Relaxed structures: Cu2CoSiS4

One point defect at a time was put into Cu2CoSiS4: Si vacancy; Si-on-Cu antisite. The perfect cell has 32 atoms. Its lattice was held, and the atoms relaxed.

Cu2CoSiS4 (I-42m), spin-polarized, not the ground state, relaxed in PBE (VASP):
{"group": "I-42m", "cell": {"a": 5.208, "c": 10.509}, "sites": [["Co", "2a", 0, 0, 0], ["Cu", "4d", 0, 0.5, 0.25], ["S", "8i", 0.2407, 0.2407, 0.3799], ["Si", "2b", 0, 0, 0.5]]}

A neutral Si vacancy in Cu2CoSiS4 (I-42m), 32-atom cell, spin-polarized, not the ground state, relaxed in PBE (VASP):
{"group": "I-4m2", "cell": {"a": 7.365, "c": 21.017}, "sites": [["Co", "4e", 0, 0, 0.2532], ["Co", "4f", 0, 0.5, 0.0073], ["Cu", "16j", 0.2427, 0.2537, 0.3771], ["S", "8i", 0, 0.2462, 0.9414], ["S", "8i", 0, 0.2539, 0.4404], ["S", "8i", 0, 0.2544, 0.1912], ["S", "8i", 0, 0.2608, 0.6881], ["Si", "2a", 0, 0, 0], ["Si", "2c", 0, 0.5, 0.25], ["Si", "2d", 0, 0.5, 0.75]]}

A neutral Si-on-Cu antisite in Cu2CoSiS4 (I-42m), 32-atom cell, spin-polarized, not the ground state, relaxed in PBE (VASP):
{"group": "I-4", "cell": {"a": 7.365, "c": 21.017}, "sites": [["Co", "8g", 0.2459, 0.7512, 0.6229], ["Cu", "2a", 0, 0, 0], ["Cu", "2b", 0, 0, 0.5], ["Cu", "2c", 0, 0.5, 0.25], ["Cu", "4e", 0, 0, 0.2478], ["Cu", "4f", 0, 0.5, 0.003], ["S", "8g", 0.0034, 0.2509, 0.1848], ["S", "8g", 0.0054, 0.2555, 0.6871], ["S", "8g", 0.006, 0.7482, 0.9354], ["S", "8g", 0.0139, 0.7546, 0.4328], ["Si", "2d", 0, 0.5, 0.75], ["Si", "8g", 0.237, 0.2428, 0.1234]]}
